Relaxed structures: Pt2SSe2Te

The amount of Cl in Pt2SSe2Te was varied, by putting it in place of one Te atom in cells of 54 and 24 atoms. In each cell the atoms and the lattice relaxed.

Pt2SSe2Te (P3m1), relaxed in r2SCAN+D3(BJ):
{"group": "P3m1", "cell": {"a": 3.777, "c": 10.121}, "sites": [["Pt", "1c", "2/3", "1/3", 0.0057], ["Pt", "1c", "2/3", "1/3", 0.5025], ["S", "1a", 0, 0, 0.6147], ["Se", "1a", 0, 0, 0.1363], ["Se", "1b", "1/3", "2/3", 0.3781], ["Te", "1b", "1/3", "2/3", 0.8628]]}

Cl substituting for Te in Pt2SSe2Te (P3m1), 11.1% Cl, relaxed in r2SCAN+D3(BJ):
{"group": "R3m", "cell": {"a": 11.288, "c": 30.597}, "sites": [["Cl", "3a", 0, 0, 0.7066], ["Pt", "9b", 0.1103, 0.5551, 0.4994], ["Pt", "9b", 0.1104, 0.5552, 0.1656], ["Pt", "9b", 0.1107, 0.5554, 0.9982], ["Pt", "9b", 0.1108, 0.2217, 0.9987], ["Pt", "9b", 0.111, 0.222, 0.1665], ["Pt", "9b", 0.1111, 0.5555, 0.3295], ["S", "9b", 0.2216, 0.4432, 0.1282], ["S", "9b", 0.2216, 0.1108, 0.7953], ["S", "9b", 0.2218, 0.1109, 0.1294], ["Se", "3a", 0, 0, 0.2084], ["Se", "3a", 0, 0, 0.5399], ["Se", "3a", 0, 0, 0.8746], ["Se", "9b", 0.2209, 0.4417, 0.6231], ["Se", "9b", 0.221, 0.4421, 0.2864], ["Se", "9b", 0.2222, 0.4444, 0.955], ["Se", "18c", 0.0007, 0.3335, 0.5407], ["Te", "3a", 0, 0, 0.0472], ["Te", "3a", 0, 0, 0.3795], ["Te", "18c", 0.0006, 0.3304, 0.7122]]}

Cl substituting for Te in Pt2SSe2Te (P3m1), 11.1% Cl, relaxed in PBE+D3(BJ):
{"group": "R3m", "cell": {"a": 11.373, "c": 28.838}, "sites": [["Cl", "3a", 0, 0, 0.709], ["Pt", "9b", 0.1102, 0.5551, 0.4988], ["Pt", "9b", 0.1102, 0.5551, 0.1653], ["Pt", "9b", 0.1107, 0.5554, 0.9983], ["Pt", "9b", 0.111, 0.2219, 0.9987], ["Pt", "9b", 0.111, 0.222, 0.6633], ["Pt", "9b", 0.111, 0.2221, 0.1659], ["S", "9b", 0.2219, 0.1109, 0.1269], ["S", "9b", 0.2219, 0.4438, 0.126], ["S", "9b", 0.222, 0.4439, 0.4599], ["Se", "3a", 0, 0, 0.21], ["Se", "3a", 0, 0, 0.5417], ["Se", "3a", 0, 0, 0.8765], ["Se", "9b", 0.221, 0.442, 0.6208], ["Se", "9b", 0.2213, 0.4426, 0.2846], ["Se", "9b", 0.222, 0.111, 0.2862], ["Se", "18c", 0.0002, 0.3334, 0.5426], ["Te", "3a", 0, 0, 0.0497], ["Te", "3a", 0, 0, 0.3823], ["Te", "18c", 0.0005, 0.331, 0.7152]]}

Cl substituting for Te in Pt2SSe2Te (P3m1), 25% Cl, relaxed in r2SCAN+D3(BJ):
{"group": "P3m1", "cell": {"a": 7.48, "c": 10.365}, "sites": [["Cl", "1a", 0, 0, 0.88], ["Pt", "1c", "2/3", "1/3", 0.0051], ["Pt", "1c", "2/3", "1/3", 0.4989], ["Pt", "3d", 0.1667, 0.3334, 0.5017], ["Pt", "3d", 0.1687, 0.3375, 0.009], ["S", "1b", "1/3", "2/3", 0.6121], ["S", "3d", 0.3357, 0.1679, 0.6124], ["Se", "1a", 0, 0, 0.3794], ["Se", "1b", "1/3", "2/3", 0.124], ["Se", "3d", 0.0021, 0.5011, 0.3775], ["Se", "3d", 0.3355, 0.1678, 0.1369], ["Te", "3d", 0.0005, 0.5002, 0.8626]]}

Cl substituting for Te in Pt2SSe2Te (P3m1), 25% Cl, relaxed in PBE+D3(BJ) (doubtful: it relaxed to a cell whose proportions differ from the given one's by over 8%):
{"group": "P3m1", "cell": {"a": 7.552, "c": 9.677}, "sites": [["Cl", "1a", 0, 0, 0.8718], ["Pt", "1c", "2/3", "1/3", 0.0051], ["Pt", "1c", "2/3", "1/3", 0.5008], ["Pt", "3d", 0.1666, 0.3331, 0.5038], ["Pt", "3d", 0.1676, 0.3353, 0.0076], ["S", "1b", "1/3", "2/3", 0.6204], ["S", "3d", 0.336, 0.168, 0.6201], ["Se", "1a", 0, 0, 0.3732], ["Se", "1b", "1/3", "2/3", 0.1299], ["Se", "3d", 0.0019, 0.5009, 0.3714], ["Se", "3d", 0.3346, 0.1673, 0.1437], ["Te", "3d", 0.0001, 0.5, 0.853]]}
